Crystal record: Li2CuFeF7 (Imma)

The starting structure is that of Na2ZnAlF7 (Imma), with Al replaced by Fe, Zn replaced by Cu, and Na replaced by Li.

VASP relaxed the atoms and the lattice in PBE+U, with PBE PAW potentials (Li_sv, F, Fe_pv, Cu), a 520 eV cutoff, Gaussian smearing of 0.05 eV, U = 5.3 eV on Fe d and 4×4×4 k-points along the computed cell's own vectors. r2SCAN was run once at that geometry, with no U, from the same starting spins. The spins are collinear and spin–orbit coupling is left out, so no moment has an orbital part. An atom's moment is the part within a sphere round it, so the atoms' moments needn't add up to the cell's. In a test, such moments on V to Ni lay typically 0.2 to 0.4 μB from measured ordered moments. In a test, a search of spin orders like the one below ended with antiparallel spins for three in four known antiferromagnets, and with parallel ones for seven in eight ferromagnets.

Computing times, on virtual CPUs of a shared Intel Xeon server
Method | k-points | Work | Runs | Total CPU time
PBE+U (VASP) | 4×4×4 | 1 cell of 22 atoms, relaxed | 8 | 6.2 h
r2SCAN (VASP) | 4×4×4 | 1 cell of 22 atoms, fixed geometry | 1 | 2 h
A total includes any relaxation, mostly from another method's geometry, and further runs for band edges, spin states, other properties or references, whose cells and meshes can differ.

A machine-learned potential finds that the relaxed structure, once disturbed, distorts and gains about 53 meV per atom or more. In a metal, r2SCAN tends to overstate moments. The PBE+U formation energy is against the pure elements, each relaxed by the same method but with no U on Fe. It includes the fitted corrections of Wang et al. (2021) that the Materials Project uses: −0.462 eV for each F and −2.256 eV for each Fe. In a test on known compounds, such values lay typically 0.05 eV per atom from measured enthalpies, and over 0.18 in one case of ten. It doesn't show whether the crystal is stable against other compounds.

Net spin moment of the 22-atom cell: PBE+U gives 8.00 μB, r2SCAN gives 8.00 μB
Formation energy: PBE+U gives −2.550 eV/atom
Volume: PBE+U gives 12.14 Å³ per atom

In PBE+U the state given has antiparallel spins that don't cancel, and no gap or one of under 0.1 eV. Its spins started with sizes of 5 μB on Fe and 1 μB on Cu. The crystal was first relaxed from a start with parallel spins, and two other patterns of signs were then tried at that geometry. The lower lay 14 meV per atom of Cu or Fe below the first state, so it was relaxed in its turn and is the one given. The first had parallel spins, with a net moment of 12.00 μB for this cell. An order that wasn't tried may lie lower. The relaxation kept the symmetry of the atoms and their starting spins. Any distortions of under 0.02 Å were then averaged out.

The crystal is orthorhombic (Imma). Its 22-atom cell in extended XYZ format, in Å:
22
Lattice="-3.6601 5.2026 3.5075 3.6601 -5.2026 3.5075 3.6601 5.2026 -3.5075" pbc="T T T"
Li 0 0 0
Li 1.83 2.601 1.754
Li -1.83 2.601 1.754
Li 0 5.203 0
F -1.461 3.93 3.755
F 3.66 4.47 1.833
F 2.199 3.93 -0.248
F 0 4.47 1.675
F 1.461 1.272 3.755
F 3.66 0.733 1.833
F 1.461 3.93 3.755
F 3.66 -2.601 2.41
F 0 7.804 1.097
F 5.121 1.272 -0.248
F 2.199 6.475 0.248
F 2.199 1.272 -0.248
F 1.461 -1.272 3.26
F 0 0.733 1.675
Fe 0 0 3.507
Fe 3.66 0 0
Cu 1.83 2.601 -1.754
Cu 1.83 -2.601 1.754

Spin moments in μB, in the same order of atoms:
PBE+U: 0.00 0.00 0.00 0.00 0.04 0.08 0.04 0.08 0.04 0.08 0.04 −0.10 −0.10 0.04 0.04 0.04 0.04 0.08 4.41 4.41 −0.71 −0.71
r2SCAN: 0.00 0.00 0.00 0.00 0.08 0.10 0.08 0.10 0.08 0.10 0.08 −0.12 −0.12 0.08 0.08 0.08 0.08 0.10 4.28 4.28 −0.78 −0.78